Relaxed structures: TiSn2PtSe8

One point defect at a time was put into TiSn2PtSe8: Se vacancy (next to 1 Sn and 2 Ti); Se-on-Sn antisite (site 2 of 2). The perfect cell has 24 atoms. Its lattice was held, and the atoms relaxed.

A neutral Se vacancy (next to 1 Sn and 2 Ti) in TiSn2PtSe8 (P2/m), 24-atom cell, relaxed in r2SCAN+rVV10:
23
Lattice="0 7.4881 0 6.538 3.744 -0.0337 0.064 -3.744 -11.815" pbc="T T T"
Se 1.322 -1.872 -10.351
Se 4.329 -0.004 -10.449
Se 1.301 1.872 -10.382
Se 4.329 3.748 -10.449
Se 1.719 0.182 -7.452
Se 1.719 3.562 -7.452
Se 5.608 1.872 -7.292
Sn 3.299 5.616 -6.339
Sn 3.272 1.872 -5.956
Ti 0.168 -0.198 -5.582
Ti 0.168 3.942 -5.582
Se 4.504 3.779 -4.528
Se 4.504 7.453 -4.528
Se 0.933 1.872 -4.348
Se 1.378 5.616 -4.273
Se 5.297 5.616 -1.538
Se 5.308 9.36 -1.546
Se 2.33 3.739 -1.411
Se 2.33 7.493 -1.411
Sn 0.01 0.002 -0.032
Sn 0.01 3.742 -0.032
Pt 3.284 5.616 -0.025
Pt 3.288 9.36 -0.025

A neutral Se vacancy (next to 1 Sn and 2 Ti) in TiSn2PtSe8 (P2/m), 24-atom cell, relaxed in rVV10:
23
Lattice="0 7.6769 0 6.7358 3.8384 0.0074 -0.0065 -3.8384 -11.4643" pbc="T T T"
Pt 3.349 1.919 -11.44
Pt 3.359 5.758 -11.445
Se 1.263 -1.919 -9.963
Se 4.361 -0.007 -10.025
Se 1.216 1.919 -10.012
Se 4.361 3.846 -10.025
Se 1.727 0.208 -7.297
Se 1.727 3.631 -7.297
Se 5.823 1.919 -7.101
Sn 3.345 5.758 -6.19
Sn 3.411 1.919 -5.76
Ti 0.18 -0.205 -5.407
Ti 0.18 4.044 -5.407
Se 4.663 3.935 -4.366
Se 4.663 7.58 -4.366
Se 0.938 1.919 -4.169
Se 1.372 5.758 -4.07
Se 5.411 5.758 -1.51
Se 5.433 9.596 -1.534
Se 2.402 3.828 -1.398
Se 2.402 7.688 -1.398
Sn 6.714 3.842 -0.028
Sn 6.714 7.673 -0.028

A neutral Se-on-Sn antisite (site 2 of 2) in TiSn2PtSe8 (P2/m), 24-atom cell, relaxed in r2SCAN+rVV10:
24
Lattice="0 7.4881 0 6.538 3.744 -0.0337 0.064 -3.744 -11.815" pbc="T T T"
Pt 3.29 -1.867 -11.83
Sn 6.559 0.006 -11.843
Pt 3.289 1.877 -11.818
Sn 6.559 3.747 -11.843
Se 4.27 0.002 -10.444
Se 4.27 3.752 -10.444
Se 1.269 -1.867 -10.322
Se 1.253 1.877 -10.315
Se 2.116 -0.008 -7.409
Se 5.572 1.877 -7.401
Se 2.116 3.762 -7.409
Se 5.508 5.621 -7.365
Ti 0.092 -0.051 -5.88
Sn 3.269 1.877 -5.872
Ti 0.092 3.804 -5.88
Se 3.405 5.621 -5.928
Se 1.013 1.877 -4.365
Se 4.495 3.795 -4.419
Se 1.096 5.621 -4.415
Se 4.495 7.446 -4.419
Se 5.245 5.621 -1.505
Se 5.25 9.365 -1.533
Se 2.248 3.751 -1.391
Se 2.248 7.491 -1.391

A neutral Se-on-Sn antisite (site 2 of 2) in TiSn2PtSe8 (P2/m), 24-atom cell, relaxed in rVV10:
24
Lattice="0 7.6769 0 6.7358 3.8384 0.0074 -0.0065 -3.8384 -11.4643" pbc="T T T"
Pt 3.305 -1.914 -11.457
Sn 6.675 0.006 -11.451
Sn 6.675 3.842 -11.451
Pt 3.306 1.924 -11.444
Se 4.31 0.001 -10.047
Se 4.31 3.848 -10.047
Se 1.225 -1.914 -9.938
Se 1.2 1.924 -9.929
Se 2.119 0.003 -7.239
Se 5.722 1.924 -7.188
Se 2.119 3.845 -7.239
Se 5.703 5.763 -7.194
Se 3.553 5.763 -5.791
Ti 0.085 -0.116 -5.709
Ti 0.085 3.965 -5.709
Sn 3.284 1.924 -5.607
Se 0.955 1.924 -4.162
Se 4.642 3.904 -4.211
Se 1.077 5.763 -4.212
Se 4.642 7.621 -4.211
Se 5.387 5.763 -1.49
Se 5.387 9.601 -1.538
Se 2.315 3.844 -1.394
Se 2.315 7.682 -1.394
